Relaxed structures: Cu3Sb

In Cu3Sb, a fraction x of the Sb atoms was replaced by Co. Every composition used one cell of 12 atoms with 3 of these sites, and the atoms and the lattice relaxed.

Cu3Sb (R-3m), relaxed in r2SCAN (VASP):
{"group": "R-3m", "cell": {"a": 5.482, "c": 6.654}, "sites": [["Cu", "9e", 0, 0.5, 0], ["Sb", "3a", 0, 0, 0]]}

Cu3Sb (R-3m), relaxed in PBEsol (VASP):
{"group": "R-3m", "cell": {"a": 5.448, "c": 6.619}, "sites": [["Cu", "9e", 0, 0.5, 0], ["Sb", "3a", 0, 0, 0]]}

Cu9CoSb2 (P-3m1), spin-polarized, relaxed in PBEsol (VASP):
{"group": "P-3m1", "cell": {"a": 5.304, "c": 6.483}, "sites": [["Co", "1a", 0, 0, 0], ["Cu", "3e", 0, 0.5, 0], ["Cu", "6i", 0.1607, 0.3214, 0.3145], ["Sb", "2d", "1/3", "2/3", 0.6618]]}

Cu9Co2Sb (P-3m1), spin-polarized, not the ground state, relaxed in PBEsol (VASP):
{"group": "P-3m1", "cell": {"a": 5.166, "c": 6.262}, "sites": [["Co", "2d", "1/3", "2/3", 0.1678], ["Cu", "3f", 0, 0.5, 0.5], ["Cu", "6i", 0.1717, 0.3434, 0.8442], ["Sb", "1b", 0, 0, 0.5]]}

Cu3Co (R-3m), spin-polarized, relaxed in r2SCAN (VASP):
{"group": "R-3m", "cell": {"a": 5.084, "c": 6.219}, "sites": [["Co", "3a", 0, 0, 0], ["Cu", "9e", 0, 0.5, 0]]}

Cu3Co (R-3m), spin-polarized, relaxed in PBEsol (VASP):
{"group": "R-3m", "cell": {"a": 5.013, "c": 6.142}, "sites": [["Co", "3a", 0, 0, 0], ["Cu", "9e", 0, 0.5, 0]]}
